Relaxed structures: Cd3InAlO6

One point defect at a time was put into Cd3InAlO6: O vacancy (site 3 of 6); Cd vacancy (site 1 of 3); Cd vacancy (site 3 of 3). The perfect cell has 33 atoms. Its lattice was held, and the atoms relaxed.

Cd3InAlO6 (R3m), relaxed in r2SCAN+rVV10:
{"group": "R3m", "cell": {"a": 3.39, "c": 44.808}, "sites": [["Al", "3a", 0, 0, 0.8643], ["Cd", "3a", 0, 0, 0.137], ["Cd", "3a", 0, 0, 0.258], ["Cd", "3a", 0, 0, 0.7351], ["In", "3a", 0, 0, 0.9966], ["O", "3a", 0, 0, 0.0886], ["O", "3a", 0, 0, 0.1979], ["O", "3a", 0, 0, 0.307], ["O", "3a", 0, 0, 0.6865], ["O", "3a", 0, 0, 0.8234], ["O", "3a", 0, 0, 0.9055]]}

A neutral O vacancy (site 3 of 6) in Cd3InAlO6 (R3m), 33-atom cell, relaxed in r2SCAN:
32
Lattice="0 5.9027 0 -5.1119 -2.9514 0 1.704 0.9838 14.9332" pbc="T T T"
O -3.417 -1.973 0.882
O -1.695 0.979 0.889
O 0 3.945 0.889
Cd -3.414 -1.971 3.102
Cd -1.702 0.981 3.127
Cd -0.002 3.938 3.127
O -3.41 -0.001 3.977
O -0.003 -0.002 3.99
O -1.706 2.95 3.977
Cd -3.406 -0.291 6.18
Cd 0.256 0.148 6.187
Cd -1.956 3.098 6.18
O -1.704 0.985 6.945
O 0.001 3.935 6.945
Al -1.704 0.985 8.735
Al 0.001 3.934 8.735
O -3.407 -0.153 8.775
O 0.134 0.077 8.775
O -1.836 3.029 8.775
Al -3.407 -1.967 9.121
O -1.703 0.984 10.56
O 0.001 3.936 10.56
O -3.407 -1.967 10.899
Cd -0.079 -0.045 11.592
Cd -3.407 0.092 11.592
Cd -1.624 2.906 11.592
O -3.408 0.017 13.743
O -0.016 -0.009 13.743
O -1.689 2.943 13.743
In -3.41 -1.969 14.791
In -1.704 0.986 14.83
In 0.002 3.934 14.83

A neutral O vacancy (site 3 of 6) in Cd3InAlO6 (R3m), 33-atom cell, relaxed in PBEsol:
32
Lattice="0 5.8958 0 -5.1059 -2.9479 0 1.702 0.9826 14.9044" pbc="T T T"
O -3.413 -1.97 0.887
O -1.694 0.978 0.901
O 0 3.94 0.901
Cd -3.409 -1.968 3.091
Cd -1.7 0.98 3.129
Cd -0.001 3.933 3.129
O -3.405 -0.006 3.974
O 0.003 0.002 3.985
O -1.708 2.95 3.974
Cd -3.403 -0.294 6.167
Cd 0.257 0.148 6.173
Cd -1.956 3.096 6.167
O -1.702 0.983 6.91
O 0.001 3.93 6.91
O -3.404 -0.144 8.747
O 0.126 0.073 8.746
Al -1.702 0.983 8.713
O -1.827 3.02 8.747
Al 0 3.93 8.713
Al -3.403 -1.965 9.09
O -1.701 0.983 10.547
O 0.001 3.931 10.547
O -3.404 -1.965 10.875
Cd -0.076 -0.044 11.576
Cd -3.403 0.089 11.576
Cd -1.625 2.904 11.576
O -3.404 0.017 13.719
O -0.015 -0.009 13.719
O -1.687 2.939 13.719
In -3.407 -1.967 14.769
In -1.702 0.985 14.806
In 0.002 3.929 14.806

A neutral O vacancy (site 3 of 6) in Cd3InAlO6 (R3m), 33-atom cell, relaxed in r2SCAN+rVV10:
32
Lattice="0 5.8724 0 -5.0857 -2.9362 0 1.6952 0.9787 14.9361" pbc="T T T"
O -3.4 -1.963 0.886
O -1.686 0.973 0.893
O 0 3.926 0.893
Cd -3.397 -1.961 3.098
Cd -1.694 0.975 3.123
Cd -0.002 3.918 3.123
O -3.393 -0.001 3.984
O -0.004 -0.002 3.997
O -1.697 2.935 3.984
Cd -3.389 -0.292 6.178
Cd 0.257 0.148 6.186
Cd -1.947 3.084 6.178
O -1.695 0.98 6.942
O 0.001 3.915 6.942
Al -1.695 0.98 8.734
Al 0.001 3.914 8.734
O -3.39 -0.147 8.775
O 0.129 0.074 8.774
O -1.822 3.011 8.775
Al -3.389 -1.957 9.122
O -1.694 0.979 10.561
O 0.001 3.915 10.561
O -3.39 -1.957 10.899
Cd -0.081 -0.047 11.601
Cd -3.39 0.095 11.601
Cd -1.613 2.89 11.601
O -3.39 0.017 13.746
O -0.016 -0.009 13.746
O -1.68 2.928 13.746
In -3.392 -1.959 14.794
In -1.695 0.981 14.835
In 0.001 3.914 14.835

A neutral Cd vacancy (site 1 of 3) in Cd3InAlO6 (R3m), 33-atom cell, spin-polarized, relaxed in r2SCAN:
32
Lattice="0 5.9027 0 -5.1119 -2.9514 0 1.704 0.9838 14.9332" pbc="T T T"
O -3.402 -1.964 0.785
O -1.699 0.987 0.855
O 0.005 3.938 0.855
Cd -1.712 0.98 2.964
Cd -0.008 3.93 2.964
O -0.335 -0.194 4.075
O -3.415 0.374 4.075
O -1.383 2.758 4.075
Cd 0.001 0 6.149
Cd -3.41 0.002 6.152
Cd -1.703 2.949 6.152
O -3.407 -1.967 7.027
O -1.704 0.981 7.058
O -0.003 3.937 7.058
Al -3.408 -1.967 8.866
O -3.411 -0.008 8.869
O 0.011 0.006 8.869
Al -1.704 0.982 8.87
O -1.713 2.952 8.869
Al -0.001 3.936 8.87
O -3.401 -1.964 10.691
O -1.704 0.975 10.688
O -0.007 3.939 10.688
Cd -3.416 0.002 11.572
Cd 0.007 0.004 11.572
Cd -1.706 2.944 11.572
O -3.451 0.031 13.72
O 0.053 0.031 13.72
O -1.699 2.899 13.72
In -3.369 -1.945 14.775
In -1.699 0.948 14.773
In -0.029 3.958 14.773

A neutral Cd vacancy (site 1 of 3) in Cd3InAlO6 (R3m), 33-atom cell, spin-polarized, relaxed in PBEsol:
32
Lattice="0 5.8958 0 -5.1059 -2.9479 0 1.702 0.9826 14.9044" pbc="T T T"
O -3.405 -1.966 0.798
O -1.701 0.982 0.886
O 0 3.931 0.886
Cd -1.694 0.985 3.01
Cd 0.006 3.936 3.01
O -0.168 -0.097 4.021
O -3.398 0.209 4.018
O -1.518 2.848 4.018
Cd -3.408 -0.005 6.105
Cd 0.002 0.001 6.11
Cd -1.708 2.947 6.105
O -3.402 -1.964 7.001
O -1.705 0.98 7.013
O -0.004 3.929 7.013
Al -3.404 -1.966 8.848
O -3.409 -0.004 8.84
O 0.005 0.003 8.838
Al -1.704 0.98 8.844
O -1.708 2.946 8.84
Al -0.003 3.93 8.844
O -3.398 -1.962 10.681
O -1.704 0.972 10.674
O -0.01 3.934 10.674
Cd -3.414 0.004 11.569
Cd 0.006 0.003 11.569
Cd -1.704 2.938 11.569
O -3.453 0.03 13.705
O 0.049 0.028 13.705
O -1.701 2.89 13.705
In -3.374 -1.948 14.77
In -1.702 0.948 14.773
In -0.03 3.948 14.773

A neutral Cd vacancy (site 1 of 3) in Cd3InAlO6 (R3m), 33-atom cell, spin-polarized, relaxed in r2SCAN+rVV10:
32
Lattice="0 5.8724 0 -5.0857 -2.9362 0 1.6952 0.9787 14.9361" pbc="T T T"
O -3.39 -1.957 0.811
O -1.694 0.979 0.871
O 0.001 3.916 0.871
Cd -1.691 0.98 2.984
Cd 0.003 3.918 2.984
O -0.215 -0.124 4.043
O -3.387 0.257 4.041
O -1.471 2.811 4.041
Cd -3.394 -0.004 6.13
Cd 0.002 0.001 6.134
Cd -1.7 2.935 6.13
O -3.389 -1.957 7.031
O -1.698 0.976 7.046
O -0.003 3.914 7.046
Al -3.391 -1.958 8.87
O -3.395 -0.005 8.864
O 0.006 0.003 8.862
Al -1.697 0.977 8.867
O -1.701 2.935 8.864
Al -0.002 3.915 8.867
O -3.386 -1.955 10.694
O -1.697 0.97 10.688
O -0.008 3.918 10.688
Cd -3.398 0.003 11.591
Cd 0.004 0.002 11.591
Cd -1.697 2.928 11.591
O -3.435 0.028 13.732
O 0.046 0.027 13.732
O -1.693 2.884 13.732
In -3.356 -1.938 14.793
In -1.694 0.941 14.795
In -0.032 3.935 14.795

A neutral Cd vacancy (site 3 of 3) in Cd3InAlO6 (R3m), 33-atom cell, spin-polarized, relaxed in r2SCAN:
32
Lattice="0 5.9027 0 -5.1119 -2.9514 0 1.704 0.9838 14.9332" pbc="T T T"
O -1.693 0.99 0.88
O -3.405 3.914 0.88
O -0.017 3.949 0.88
Cd -1.694 0.99 3.109
Cd -3.407 3.922 3.107
Cd -0.011 3.943 3.107
O -3.409 -0.001 3.759
O 0.001 0.001 4.001
O -1.703 2.952 4.001
Cd 0.001 0.002 6.172
Cd -1.702 2.951 6.172
O -3.405 -1.946 7.04
O -1.718 0.976 7.037
O 0.02 3.926 7.04
O -3.413 -0.003 8.829
Al -1.674 1.001 8.832
Al -3.408 3.901 8.84
Al -0.03 3.952 8.84
O -1.704 2.954 8.886
O 0.002 5.901 8.886
O -3.408 -1.927 10.676
O -1.741 0.963 10.665
O 0.034 3.915 10.676
Cd -0.004 0.002 11.541
Cd -1.705 2.947 11.541
Cd -3.406 0.001 11.633
O -0.009 0.005 13.723
O -1.704 2.941 13.723
O -3.4 0.005 13.773
In -1.699 0.987 14.829
In -3.409 3.929 14.789
In -0.006 3.938 14.789

A neutral Cd vacancy (site 3 of 3) in Cd3InAlO6 (R3m), 33-atom cell, spin-polarized, relaxed in PBEsol:
32
Lattice="0 5.8958 0 -5.1059 -2.9479 0 1.702 0.9826 14.9044" pbc="T T T"
O -1.688 0.99 0.886
O -3.401 3.911 0.886
O -0.016 3.943 0.886
Cd -1.693 0.988 3.099
Cd -3.404 3.918 3.099
Cd -0.011 3.937 3.099
O -3.405 -0.001 3.745
O -0.001 0 3.984
O -1.702 2.947 3.984
Cd 0.001 0 6.157
Cd -1.701 2.949 6.157
O -1.693 0.988 7.007
O -3.403 3.921 7.009
O -0.008 3.936 7.009
O -3.405 -0.001 8.82
Al -1.692 0.988 8.815
Al -3.404 3.919 8.818
Al -0.01 3.936 8.818
O -1.702 2.949 8.872
O 0.001 5.895 8.872
O -3.404 -1.937 10.668
O -1.727 0.968 10.663
O 0.024 3.916 10.668
Cd -0.002 0.001 11.534
Cd -1.702 2.945 11.534
Cd -3.402 0.001 11.597
O -3.395 0.005 13.738
O -0.008 0.005 13.703
O -1.702 2.938 13.703
In -1.698 0.985 14.801
In -3.404 3.926 14.761
In -0.004 3.933 14.761

A neutral Cd vacancy (site 3 of 3) in Cd3InAlO6 (R3m), 33-atom cell, spin-polarized, relaxed in r2SCAN+rVV10:
32
Lattice="0 5.8724 0 -5.0857 -2.9362 0 1.6952 0.9787 14.9361" pbc="T T T"
O -1.686 0.984 0.889
O -3.386 3.899 0.888
O -0.011 3.926 0.888
Cd -3.388 -1.952 3.109
Cd -1.698 0.977 3.111
Cd 0.006 3.914 3.109
O -3.39 0 3.851
O 0.002 0.001 3.996
O -1.693 2.937 3.996
Cd -0.001 0.001 6.159
Cd -1.695 2.935 6.159
O -3.39 -1.924 7.03
O -1.722 0.963 7.027
O 0.029 3.899 7.03
O -3.395 -0.003 8.825
Al -1.669 0.994 8.827
Al -3.392 3.884 8.834
Al -0.028 3.93 8.834
O -1.696 2.938 8.877
O 0.001 5.871 8.877
O -3.392 -1.918 10.672
O -1.733 0.957 10.664
O 0.033 3.894 10.672
Cd -0.004 0.001 11.547
Cd -1.697 2.932 11.547
Cd -3.39 0 11.64
O -0.006 0.004 13.726
O -1.695 2.929 13.726
O -3.383 0.004 13.777
In -1.689 0.982 14.826
In -3.39 3.909 14.798
In -0.005 3.918 14.798
